Relaxed structures: TaMoS4

In TaMoS4, one Ta atom in 4 was replaced by V, Nb or Re. All runs used one cell of 24 atoms, in which the atoms and the lattice relaxed.

V substituting for Ta in TaMoS4 (P-6m2), 1 in 4, spin-polarized, relaxed in PBE+D3(BJ) (VASP):
{"group": "P-6m2", "cell": {"a": 6.417, "c": 11.964}, "sites": [["Mo", "1c", "1/3", "2/3", 0], ["Mo", "3j", 0.3333, 0.1667, 0], ["S", "2g", 0, 0, 0.1289], ["S", "2h", "1/3", "2/3", 0.368], ["S", "6n", 0.3237, 0.1618, 0.3694], ["S", "6n", 0.5, 0, 0.129], ["Ta", "3k", 0.5019, 0.0038, 0.5], ["V", "1b", 0, 0, 0.5]]}

Nb substituting for Ta in TaMoS4 (P-6m2), 1 in 4, relaxed in PBE+D3(BJ) (VASP):
{"group": "P-6m2", "cell": {"a": 6.453, "c": 11.995}, "sites": [["Mo", "1c", "1/3", "2/3", 0], ["Mo", "3j", 0.3334, 0.1667, 0], ["Nb", "1b", 0, 0, 0.5], ["S", "2g", 0, 0, 0.1281], ["S", "2h", "1/3", "2/3", 0.3682], ["S", "6n", 0, 0.5, 0.1281], ["S", "6n", 0.3335, 0.1667, 0.367], ["Ta", "3k", 0.5012, 0.0025, 0.5]]}

Re substituting for Ta in TaMoS4 (P-6m2), 1 in 4, relaxed in PBE+D3(BJ) (VASP):
{"group": "P-6m2", "cell": {"a": 6.401, "c": 12.004}, "sites": [["Mo", "1c", "1/3", "2/3", 0], ["Mo", "3j", 0.3332, 0.1666, 0], ["Re", "1b", 0, 0, 0.5], ["S", "2g", 0, 0, 0.1289], ["S", "2h", "1/3", "2/3", 0.3634], ["S", "6n", 0.3299, 0.1649, 0.3702], ["S", "6n", 0.5, 0, 0.1288], ["Ta", "3k", 0.0099, 0.505, 0.5]]}
